Relaxed structures: MgZnO2

The Mg and Zn atoms of MgZnO2 were arranged in different patterns on the sites that they share. All patterns used one cell of 16 atoms with 8 of these sites, and the atoms and the lattice relaxed.

MgZnO2 (Pmn21), relaxed in PBEsol (Quantum ESPRESSO):
{"group": "Pmn2_1", "cell": {"a": 3.266, "b": 5.602, "c": 5.169}, "sites": [["Mg", "2a", 0, 0.0842, 0.0008], ["O", "2a", 0, 0.0782, 0.3831], ["O", "2a", 0, 0.4184, 0.8818], ["Zn", "2a", 0, 0.4137, 0.4968]]}
